Relaxed structures: Ge2InSbTe5

Biaxial strain was applied to Ge2InSbTe5 in the (100) plane. Positive strain is tensile. Indices refer to the conventional cell of the ordered crystal (Cm). The atoms and the rest of the lattice relaxed, so that the only stress is the imposed one.

Ge2InSbTe5 (Cm), relaxed in PBE (Quantum ESPRESSO):
{"group": "Cm", "cell": {"a": 13.509, "b": 6.091, "c": 9.773, "beta": 133.09}, "sites": [["Ge", "2a", 0.019, 0.5, 0.0232], ["Ge", "2a", 0.2169, 0.5, 0.6334], ["In", "2a", 0.1212, 0, 0.8261], ["Sb", "2a", 0.3897, 0.5, 0.2132], ["Te", "2a", 0.1015, 0.5, 0.7883], ["Te", "2a", 0.1794, 0, 0.5903], ["Te", "2a", 0.2758, 0.5, 0.3726], ["Te", "2a", 0.4073, 0, 0.1846], ["Te", "2a", 0.4892, 0.5, 0.9683]]}

Ge2InSbTe5 (Cm), +1.5% biaxial strain in the (100) plane, relaxed in PBE (Quantum ESPRESSO):
{"group": "Cm", "cell": {"a": 13.479, "b": 6.182, "c": 9.847, "beta": 132.72}, "sites": [["Ge", "2a", 0.0807, 0, 0.3644], ["Ge", "2a", 0.4951, 0, 0.9781], ["In", "2a", 0.2947, 0, 0.1735], ["Sb", "2a", 0.1766, 0.5, 0.7856], ["Te", "2a", 0.0239, 0, 0.035], ["Te", "2a", 0.0844, 0.5, 0.4054], ["Te", "2a", 0.2245, 0, 0.8177], ["Te", "2a", 0.3123, 0.5, 0.2071], ["Te", "2a", 0.4077, 0, 0.6331]]}

Ge2InSbTe5 (Cm), +3% biaxial strain in the (100) plane, relaxed in PBE (Quantum ESPRESSO):
{"group": "Cm", "cell": {"a": 13.47, "b": 6.273, "c": 9.848, "beta": 131.82}, "sites": [["Ge", "2a", 0.0772, 0, 0.362], ["Ge", "2a", 0.4953, 0, 0.9807], ["In", "2a", 0.2936, 0, 0.17], ["Sb", "2a", 0.1772, 0.5, 0.7851], ["Te", "2a", 0.0274, 0, 0.0395], ["Te", "2a", 0.0793, 0.5, 0.4018], ["Te", "2a", 0.2264, 0, 0.8192], ["Te", "2a", 0.3104, 0.5, 0.2006], ["Te", "2a", 0.4132, 0, 0.6411]]}

Ge2InSbTe5 (Cm), +4.5% biaxial strain in the (100) plane, relaxed in PBE (Quantum ESPRESSO) (doubtful):
{"group": "Cm", "cell": {"a": 13.47, "b": 6.365, "c": 9.87, "beta": 130.97}, "sites": [["Ge", "2a", 0.0731, 0, 0.3591], ["Ge", "2a", 0.496, 0, 0.9841], ["In", "2a", 0.2923, 0, 0.1657], ["Sb", "2a", 0.1784, 0.5, 0.7853], ["Te", "2a", 0.0309, 0, 0.0444], ["Te", "2a", 0.0736, 0.5, 0.3985], ["Te", "2a", 0.2286, 0, 0.8204], ["Te", "2a", 0.3077, 0.5, 0.1921], ["Te", "2a", 0.4193, 0, 0.6504]]}

Ge2InSbTe5 (Cm), +4.5% biaxial strain in the (100) plane, other dimensions held, relaxed in PBE (Quantum ESPRESSO):
{"group": "Cm", "cell": {"a": 13.8, "b": 6.365, "c": 9.887, "beta": 132.32}, "sites": [["Ge", "2a", 0.0732, 0, 0.3596], ["Ge", "2a", 0.4966, 0, 0.9847], ["In", "2a", 0.2895, 0, 0.1654], ["Sb", "2a", 0.1776, 0.5, 0.7868], ["Te", "2a", 0.0292, 0, 0.0395], ["Te", "2a", 0.0699, 0.5, 0.3966], ["Te", "2a", 0.231, 0, 0.8197], ["Te", "2a", 0.3124, 0.5, 0.2006], ["Te", "2a", 0.4206, 0, 0.6472]]}
